Pb2SbVO6 (P4/mmm)

Pb2SbVO6 was derived from Pb2BiVO6 (P4/mmm; itself made from PbTiO3 by substitution) by replacing Bi by Sb.

The DFT code relaxed the cell in PBEsol, with the DFT code's soft PAW datasets, plane waves to 420 eV, Gaussian smearing of 0.1 eV. A copy was also relaxed with the machine-learned potential PET-OMat-S.

Computing times, on virtual CPUs of a shared Intel Xeon (Granite Rapids) server
Method | k-points | One run
PBEsol | 8×8×4 | 3.4 min on 1 CPU
r2SCAN | 8×8×4 | 2.7 min on 1 CPU
HSE06 | 4×4×2 | 3.7 min on 2 CPUs
PET-OMat-S | n/a | under 1 s on 1 CPU
One run is the wall time to compute the 10-atom cell from scratch, at fixed geometry with those k-points, plus any analysis of its bands, orbitals and charges, which differs between methods.

A machine-learned potential finds that this structure, once disturbed, distorts and gains at least 15 meV per atom. The density of states is a broadened average over interpolated bands, and can be 20% or more from the value at the Fermi level itself. Bulk Pb2SbVO6 was computed with parallel spins. At its relaxed geometry under PBEsol, the lower of two antiparallel starts ends within 15 meV per magnetic atom, so the true order is left open.

data_Pb2SbVO6
_symmetry_space_group_name_H-M 'P4/mmm'
_symmetry_Int_Tables_number 123
_cell_length_a 3.966
_cell_length_b 3.966
_cell_length_c 8.076
_cell_angle_alpha 90
_cell_angle_beta 90
_cell_angle_gamma 90
loop_
_atom_site_label
_atom_site_fract_x
_atom_site_fract_y
_atom_site_fract_z
O1 0 0.5 0
O2 0.5 0.5 0.2468
O3 0 0.5 0.5
V1 0.5 0.5 0
Pb1 0 0 0.2248
Sb1 0.5 0.5 0.5

Property | PBEsol | PET-OMat-S
Formation energy (eV/atom) | −1.536 | n/a
Spin moment per atom (μB) | 0.16 | n/a
Volume per atom (Å³) | 12.70 | 13.33
Density of states at E_F (states/eV per atom) | 0.25 | n/a

It has no band gap in PBEsol, and the states at the Fermi level are mainly V d.

At 0 K, PET-OMat-S finds it unstable, with imaginary vibration at the zone centre (down to 73i cm⁻¹).